Relaxed structures: CsAuC2

Films of CsAuC2 with (110) faces were cut to different thicknesses. Each has the bulk's composition, and bare surfaces. The in-plane lattice was held at the bulk's, and all atoms relaxed.

CsAuC2 (P4/mmm), relaxed in HSE06:
{"group": "P4/mmm", "cell": {"a": 4.843, "c": 5.206}, "sites": [["Au", "1d", 0.5, 0.5, 0.5], ["C", "2h", 0.5, 0.5, 0.1186], ["Cs", "1a", 0, 0, 0]]}

CsAuC2 (P4/mmm), relaxed in PBEsol:
{"group": "P4/mmm", "cell": {"a": 4.728, "c": 5.179}, "sites": [["Au", "1d", 0.5, 0.5, 0.5], ["C", "2h", 0.5, 0.5, 0.1204], ["Cs", "1a", 0, 0, 0]]}

CsAuC2 (P4/mmm), relaxed in r2SCAN+rVV10+SOC:
{"group": "P4/mmm", "cell": {"a": 4.707, "c": 5.171}, "sites": [["Au", "1d", 0.5, 0.5, 0.5], ["C", "2h", 0.5, 0.5, 0.1199], ["Cs", "1a", 0, 0, 0]]}

The (110) surface of CsAuC2 (P4/mmm), 6.7 Å film, relaxed in HSE06:
8
Lattice="5.2062 0 0 0 6.8487 0 0 0 16.3436" pbc="T T F"
C 0.618 0 6.523
Au 2.603 0 6.529
C 4.588 0 6.523
Cs 0 3.424 6.527
Cs 0 0 9.817
C 0.618 3.424 9.82
Au 2.603 3.424 9.814
C 4.588 3.424 9.82

The (110) surface of CsAuC2 (P4/mmm), 6.7 Å film, relaxed in PBEsol:
8
Lattice="5.1788 0 0 0 6.6871 0 0 0 16.3436" pbc="T T F"
Cs 0 3.344 6.536
C 0.624 0 6.59
Au 2.589 0 6.607
C 4.555 0 6.59
Au 2.589 3.344 9.737
Cs 0 0 9.808
C 0.624 3.344 9.753
C 4.555 3.344 9.753

The (110) surface of CsAuC2 (P4/mmm), 6.7 Å film, relaxed in r2SCAN:
8
Lattice="5.1924 0 0 0 6.7684 0 0 0 16.3436" pbc="T T F"
Cs 0 3.384 6.49
C 0.62 0 6.587
Au 2.596 0 6.605
C 4.572 0 6.587
Au 2.596 3.384 9.739
C 0.62 3.384 9.757
C 4.572 3.384 9.757
Cs 0 0 9.853

The (110) surface of CsAuC2 (P4/mmm), 6.7 Å film, relaxed in r2SCAN+rVV10+SOC:
8
Lattice="5.1707 0 0 0 6.6554 0 0 0 16.3436" pbc="T T F"
Cs 0 3.328 6.46
C 0.62 0 6.653
Au 2.585 0 6.678
C 4.551 0 6.653
C 0.62 3.328 9.691
Au 2.585 3.328 9.666
C 4.551 3.328 9.691
Cs 0 0 9.883

The (110) surface of CsAuC2 (P4/mmm), 10.0 Å film, relaxed in HSE06:
12
Lattice="5.2062 0 0 0 6.8487 0 0 0 19.6871" pbc="T T F"
C 0.618 0 6.456
Au 2.603 0 6.461
C 4.588 0 6.456
Cs 0 3.424 6.489
Cs 0 0 9.844
C 0.618 3.424 9.844
Au 2.603 3.424 9.844
C 4.589 3.424 9.844
C 0.618 0 13.231
Au 2.603 0 13.226
C 4.588 0 13.231
Cs 0 3.424 13.198

The (110) surface of CsAuC2 (P4/mmm), 10.0 Å film, relaxed in PBEsol:
12
Lattice="5.1788 0 0 0 6.6871 0 0 0 19.6871" pbc="T T F"
C 0.624 0 6.539
C 4.555 0 6.539
Au 2.589 0 6.553
Cs 0 3.344 6.561
Cs 0 0 9.844
C 0.624 3.344 9.844
Au 2.589 3.344 9.844
C 4.555 3.344 9.844
C 0.624 0 13.148
Au 2.589 0 13.134
C 4.555 0 13.148
Cs 0 3.344 13.126

The (110) surface of CsAuC2 (P4/mmm), 10.0 Å film, relaxed in r2SCAN:
12
Lattice="5.1924 0 0 0 6.7684 0 0 0 19.6871" pbc="T T F"
C 0.62 0 6.501
Au 2.596 0 6.518
C 4.572 0 6.501
Cs 0 3.384 6.509
Cs 0 0 9.844
C 0.62 3.384 9.844
Au 2.596 3.384 9.844
C 4.573 3.384 9.844
C 0.62 0 13.186
Au 2.596 0 13.169
C 4.572 0 13.186
Cs 0 3.384 13.178

The (110) surface of CsAuC2 (P4/mmm), 10.0 Å film, relaxed in r2SCAN+rVV10+SOC:
12
Lattice="5.1707 0 0 0 6.6554 0 0 0 19.6871" pbc="T T F"
Cs 0 3.328 6.539
C 0.62 0 6.551
Au 2.585 0 6.575
C 4.551 0 6.551
Cs 0 0 9.844
C 0.62 3.328 9.844
Au 2.585 3.328 9.844
C 4.551 3.328 9.844
C 0.62 0 13.136
Au 2.585 0 13.112
C 4.551 0 13.136
Cs 0 3.328 13.148

The (110) surface of CsAuC2 (P4/mmm), 13.4 Å film, relaxed in HSE06:
16
Lattice="5.2062 0 0 0 6.8487 0 0 0 23.0307" pbc="T T F"
C 0.618 0 6.426
Au 2.603 0 6.432
C 4.588 0 6.426
Cs 0 3.424 6.442
Cs 0 0 9.799
C 0.618 3.424 9.781
Au 2.603 3.424 9.78
C 4.589 3.424 9.781
C 0.618 0 13.25
C 4.589 0 13.25
Cs 0 3.424 13.232
Au 2.603 0 13.251
Cs 0 0 16.589
C 0.618 3.424 16.605
Au 2.603 3.424 16.599
C 4.588 3.424 16.605

The (110) surface of CsAuC2 (P4/mmm), 13.4 Å film, relaxed in PBEsol:
16
Lattice="5.1788 0 0 0 6.6871 0 0 0 23.0307" pbc="T T F"
Cs 0 3.344 6.545
C 0.624 0 6.563
Au 2.589 0 6.577
C 4.555 0 6.563
C 0.624 3.344 9.807
Au 2.589 3.344 9.804
C 4.555 3.344 9.807
Cs 0 0 9.854
C 0.624 0 13.224
Au 2.589 0 13.227
C 4.555 0 13.224
Cs 0 3.344 13.177
Cs 0 0 16.486
C 0.624 3.344 16.468
Au 2.589 3.344 16.453
C 4.555 3.344 16.468

The (110) surface of CsAuC2 (P4/mmm), 13.4 Å film, relaxed in r2SCAN:
16
Lattice="5.1924 0 0 0 6.7684 0 0 0 23.0307" pbc="T T F"
C 0.62 0 6.512
Au 2.596 0 6.529
C 4.572 0 6.512
Cs 0 3.384 6.466
Cs 0 0 9.846
C 0.62 3.384 9.777
Au 2.596 3.384 9.775
C 4.573 3.384 9.777
Cs 0 3.384 13.185
C 0.62 0 13.253
Au 2.596 0 13.256
C 4.573 0 13.253
C 0.62 3.384 16.519
Au 2.596 3.384 16.502
C 4.572 3.384 16.519
Cs 0 0 16.564

The (110) surface of CsAuC2 (P4/mmm), 13.4 Å film, relaxed in r2SCAN+rVV10+SOC:
16
Lattice="5.1707 0 0 0 6.6554 0 0 0 23.0307" pbc="T T F"
Cs 0 3.328 6.498
C 0.62 0 6.621
Au 2.585 0 6.646
C 4.551 0 6.621
C 0.62 3.328 9.768
Au 2.585 3.328 9.766
C 4.551 3.328 9.768
Cs 0 0 9.906
Cs 0 3.328 13.124
C 0.62 0 13.263
Au 2.585 0 13.265
C 4.551 0 13.263
C 0.62 3.328 16.41
Au 2.585 3.328 16.385
C 4.551 3.328 16.41
Cs 0 0 16.533

The (110) surface of CsAuC2 (P4/mmm), 16.7 Å film, relaxed in HSE06:
20
Lattice="5.2062 0 0 0 6.8487 0 0 0 26.3742" pbc="T T F"
C 0.618 0 6.38
Au 2.603 0 6.385
C 4.588 0 6.38
Cs 0 3.424 6.406
C 0.618 3.424 9.75
Au 2.603 3.424 9.749
C 4.588 3.424 9.75
Cs 0 0 9.754
C 0.618 0 13.187
Au 2.603 0 13.187
C 4.588 0 13.187
Cs 0 3.424 13.187
Cs 0 0 16.62
C 0.618 3.424 16.624
Au 2.603 3.424 16.625
C 4.588 3.424 16.624
C 0.618 0 19.994
Au 2.603 0 19.989
C 4.588 0 19.994
Cs 0 3.424 19.969

The (110) surface of CsAuC2 (P4/mmm), 16.7 Å film, relaxed in PBEsol:
20
Lattice="5.1788 0 0 0 6.6871 0 0 0 26.3742" pbc="T T F"
C 0.624 0 6.548
C 4.555 0 6.548
Au 2.589 0 6.563
Cs 0 3.344 6.556
Cs 0 0 9.841
C 0.624 3.344 9.826
Au 2.589 3.344 9.824
C 4.555 3.344 9.826
C 0.624 0 13.187
Au 2.589 0 13.187
C 4.555 0 13.187
Cs 0 3.344 13.187
Cs 0 0 16.533
C 0.624 3.344 16.548
C 4.555 3.344 16.548
Au 2.589 3.344 16.55
C 0.624 0 19.826
Au 2.589 0 19.812
C 4.555 0 19.826
Cs 0 3.344 19.819

The (110) surface of CsAuC2 (P4/mmm), 16.7 Å film, relaxed in r2SCAN:
20
Lattice="5.1924 0 0 0 6.7684 0 0 0 26.3742" pbc="T T F"
C 0.62 0 6.473
Au 2.596 0 6.49
C 4.572 0 6.473
Cs 0 3.384 6.461
Cs 0 0 9.806
C 0.62 3.384 9.783
Au 2.596 3.384 9.781
C 4.573 3.384 9.783
C 0.62 0 13.187
Au 2.596 0 13.187
C 4.573 0 13.187
Cs 0 3.384 13.187
Cs 0 0 16.569
C 0.62 3.384 16.591
Au 2.596 3.384 16.593
C 4.573 3.384 16.591
C 0.62 0 19.901
Au 2.596 0 19.884
C 4.572 0 19.901
Cs 0 3.384 19.913

The (110) surface of CsAuC2 (P4/mmm), 16.7 Å film, relaxed in r2SCAN+rVV10+SOC:
20
Lattice="5.1707 0 0 0 6.6554 0 0 0 26.3742" pbc="T T F"
Cs 0 3.328 6.539
C 0.62 0 6.583
Au 2.585 0 6.608
C 4.551 0 6.583
C 0.62 3.328 9.83
Au 2.585 3.328 9.829
C 4.551 3.328 9.83
Cs 0 0 9.867
C 0.62 0 13.187
Au 2.585 0 13.187
C 4.551 0 13.187
Cs 0 3.328 13.187
Cs 0 0 16.507
C 0.62 3.328 16.545
Au 2.585 3.328 16.546
C 4.551 3.328 16.545
C 0.62 0 19.791
Au 2.585 0 19.766
C 4.551 0 19.791
Cs 0 3.328 19.835
